Computed properties of LaVAs2Cl2 (Pm)

This crystal was built from LuVAs2Cl2 (Pm; itself made from HfS2 by substitution) by replacing Lu by La.

Method
Structure relaxed by PBE+D3(BJ) in the program GPAW. Also run on that structure: r2SCAN+rVV10 (VASP).

Computing times, on virtual CPUs of a shared server
Method | k-points | One run
PBE+D3(BJ) (GPAW) | 6×11×6 | 3.9 min on 4 CPUs
r2SCAN+rVV10 (VASP) | 6×11×6 | not given
One run is the wall time to compute the 6-atom cell from scratch, at fixed geometry with those k-points, plus any analysis of its bands, orbitals and charges, which differs between methods.

A machine-learned potential finds that this structure, once disturbed, distorts and gains at least 120 meV per atom.

Structure
Monoclinic, Pm (No. 6), with a = 5.645 Å, b = 3.754 Å, c = 6.879 Å, β = 94.6°
Cl 1a (0.756, 0, 0.606), 1b (0.723, 1/2, 0.222)
V 1b (0.052, 1/2, 0.502)
As 1b (0.273, 1/2, 0.806), 1a (0.252, 0, 0.378)
La 1a (0.944, 0, 0.985)

La has 3 As at 2.97 to 3.10 and 3 Cl at 2.73 to 2.84 Å; V has 3 As at 2.35 to 2.38 and 3 Cl at 2.57 to 2.65 Å.

Properties
Band gap (eV): PBE+D3(BJ) gives 0.38, r2SCAN+rVV10 gives 0.50
Formation energy (eV/atom): PBE+D3(BJ) gives −0.871
Volume per atom (Å³): PBE+D3(BJ) gives 24.22
Harmonic-mean electron mass (m_e): PBE+D3(BJ) gives 0.596, r2SCAN+rVV10 gives 0.637

In PBE+D3(BJ) the gap is indirect; the valence edge is mainly As p and V d; the conduction edge is mainly V d.